Relaxed structures: NbMo4Pt2Cu

In NbMo4Pt2Cu, one Cu atom in 4 was replaced by Mn, Pd or Ag. All runs used one cell of 32 atoms, in which the atoms and the lattice relaxed.

NbMo4Pt2Cu (P-4m2), relaxed in HSE06:
{"group": "P-4m2", "cell": {"a": 4.919, "c": 5.015}, "sites": [["Cu", "1d", 0, 0, 0.5], ["Mo", "4k", 0.2471, 0.5, 0.2548], ["Nb", "1a", 0, 0, 0], ["Pt", "2g", 0, 0.5, 0.7335]]}

Mn substituting for Cu in NbMo4Pt2Cu (P-4m2), 1 in 4, spin-polarized, relaxed in r2SCAN:
{"group": "I-4m2", "cell": {"a": 9.906, "c": 10.044}, "sites": [["Cu", "2b", 0, 0, 0.5], ["Cu", "4f", 0, 0.5, 0.5], ["Mn", "2a", 0, 0, 0], ["Mo", "16j", 0.1236, 0.2513, 0.3775], ["Mo", "16j", 0.1239, 0.2515, 0.8769], ["Nb", "2c", 0, 0.5, 0.25], ["Nb", "2d", 0, 0.5, 0.75], ["Nb", "4e", 0, 0, 0.248], ["Pt", "8i", 0, 0.2485, 0.6173], ["Pt", "8i", 0, 0.2495, 0.1173]]}

Mn substituting for Cu in NbMo4Pt2Cu (P-4m2), 1 in 4, spin-polarized, relaxed in PBEsol:
{"group": "I-4m2", "cell": {"a": 9.854, "c": 9.95}, "sites": [["Cu", "2b", 0, 0, 0.5], ["Cu", "4f", 0, 0.5, 0.5001], ["Mn", "2a", 0, 0, 0], ["Mo", "16j", 0.1237, 0.2514, 0.3775], ["Mo", "16j", 0.1242, 0.251, 0.8772], ["Nb", "2c", 0, 0.5, 0.25], ["Nb", "2d", 0, 0.5, 0.75], ["Nb", "4e", 0, 0, 0.2446], ["Pt", "8i", 0, 0.2481, 0.6184], ["Pt", "8i", 0, 0.2491, 0.118]]}

Pd substituting for Cu in NbMo4Pt2Cu (P-4m2), 1 in 4, relaxed in r2SCAN:
{"group": "I-4m2", "cell": {"a": 9.904, "c": 10.078}, "sites": [["Cu", "2b", 0, 0, 0.5], ["Cu", "4f", 0, 0.5, 0.5006], ["Mo", "16j", 0.1236, 0.2483, 0.3784], ["Mo", "16j", 0.1241, 0.2499, 0.8779], ["Nb", "2c", 0, 0.5, 0.25], ["Nb", "2d", 0, 0.5, 0.75], ["Nb", "4e", 0, 0, 0.2511], ["Pd", "2a", 0, 0, 0], ["Pt", "8i", 0, 0.2504, 0.6172], ["Pt", "8i", 0, 0.2557, 0.1202]]}

Pd substituting for Cu in NbMo4Pt2Cu (P-4m2), 1 in 4, relaxed in PBEsol:
{"group": "I-4m2", "cell": {"a": 9.851, "c": 10.005}, "sites": [["Cu", "2b", 0, 0, 0.5], ["Cu", "4f", 0, 0.5, 0.5005], ["Mo", "16j", 0.1238, 0.2486, 0.3786], ["Mo", "16j", 0.1243, 0.2498, 0.8779], ["Nb", "2c", 0, 0.5, 0.25], ["Nb", "2d", 0, 0.5, 0.75], ["Nb", "4e", 0, 0, 0.2514], ["Pd", "2a", 0, 0, 0], ["Pt", "8i", 0, 0.2504, 0.6181], ["Pt", "8i", 0, 0.2551, 0.1211]]}

Ag substituting for Cu in NbMo4Pt2Cu (P-4m2), 1 in 4, relaxed in r2SCAN:
{"group": "I-4m2", "cell": {"a": 9.903, "c": 10.113}, "sites": [["Ag", "2a", 0, 0, 0], ["Cu", "2b", 0, 0, 0.5], ["Cu", "4f", 0, 0.5, 0.5003], ["Mo", "16j", 0.1236, 0.2487, 0.378], ["Mo", "16j", 0.1238, 0.2509, 0.8764], ["Nb", "2c", 0, 0.5, 0.25], ["Nb", "2d", 0, 0.5, 0.75], ["Nb", "4e", 0, 0, 0.2553], ["Pt", "8i", 0, 0.2505, 0.6162], ["Pt", "8i", 0, 0.2552, 0.1197]]}

Ag substituting for Cu in NbMo4Pt2Cu (P-4m2), 1 in 4, relaxed in PBEsol:
{"group": "I-4m2", "cell": {"a": 9.853, "c": 10.039}, "sites": [["Ag", "2a", 0, 0, 0], ["Cu", "2b", 0, 0, 0.5], ["Cu", "4f", 0, 0.5, 0.5003], ["Mo", "16j", 0.1238, 0.2489, 0.3781], ["Mo", "16j", 0.124, 0.2508, 0.8766], ["Nb", "2c", 0, 0.5, 0.25], ["Nb", "2d", 0, 0.5, 0.75], ["Nb", "4e", 0, 0, 0.2553], ["Pt", "8i", 0, 0.2505, 0.6172], ["Pt", "8i", 0, 0.2549, 0.1206]]}

Ag substituting for Cu in NbMo4Pt2Cu (P-4m2), 1 in 4, relaxed in HSE06:
{"group": "I-4m2", "cell": {"a": 9.858, "c": 10.079}, "sites": [["Ag", "2a", 0, 0, 0], ["Cu", "2b", 0, 0, 0.5], ["Cu", "4f", 0, 0.5, 0.5004], ["Mo", "16j", 0.1236, 0.2488, 0.3778], ["Mo", "16j", 0.1239, 0.251, 0.8765], ["Nb", "2c", 0, 0.5, 0.25], ["Nb", "2d", 0, 0.5, 0.75], ["Nb", "4e", 0, 0, 0.2551], ["Pt", "8i", 0, 0.2503, 0.6155], ["Pt", "8i", 0, 0.2549, 0.1191]]}
